Orthorhombic Li2RuSb2 from first principles

The starting structure is that of Cs2PtSb2 (Cmcm), with Pt replaced by Ru and Cs replaced by Li.

How was it computed?
We optimised the atoms and lattice with plane-wave PBEsol in VASP, keeping the symmetry. For comparison we relaxed it with the machine-learned potential PET-OMAD-S.

Computing times, on virtual CPUs of a shared server
Method | k-points | One run
PBEsol (VASP) | 6×6×7 | 6.8 min on 1 CPU
PET-OMAD-S | n/a | under 1 s on 1 CPU
One run is the wall time to compute the 10-atom cell from scratch, at fixed geometry with those k-points, plus any analysis of its bands, orbitals and charges, which differs between methods.

The density of states is a broadened average over interpolated bands, and can be 20% or more from the value at the Fermi level itself. PBEsol: This metal's shear constants change too much with the k-mesh or smearing to give.

What does the calculation predict?
Property | Method and value
Formation energy (eV/atom) | PBEsol gives −0.175, PET-OMAD-S gives −0.175
Volume per atom (Å³) | PBEsol gives 20.93, PET-OMAD-S gives 20.80
Bulk modulus (GPa) | PET-OMAD-S gives 44
Density of states at E_F (states/eV per atom) | PBEsol gives 0.46
Highest phonon at Γ (cm⁻¹) | PBEsol gives 318, PET-OMAD-S gives 327

It has no band gap in PBEsol.

What is known of its stability?
At 0 K, PET-OMAD-S finds a vibration that is very soft or unstable.

Where are the atoms?
data_Li2RuSb2
_symmetry_space_group_name_H-M 'Cmcm'
_symmetry_Int_Tables_number 63
_cell_length_a 6.052
_cell_length_b 13.887
_cell_length_c 4.981
_cell_angle_alpha 90
_cell_angle_beta 90
_cell_angle_gamma 90
loop_
_atom_site_label
_atom_site_fract_x
_atom_site_fract_y
_atom_site_fract_z
Li1 0 0.4411 0.25
Li2 0 0.1818 0.75
Ru1 0 0 0
Sb1 0.2615 0.1295 0.25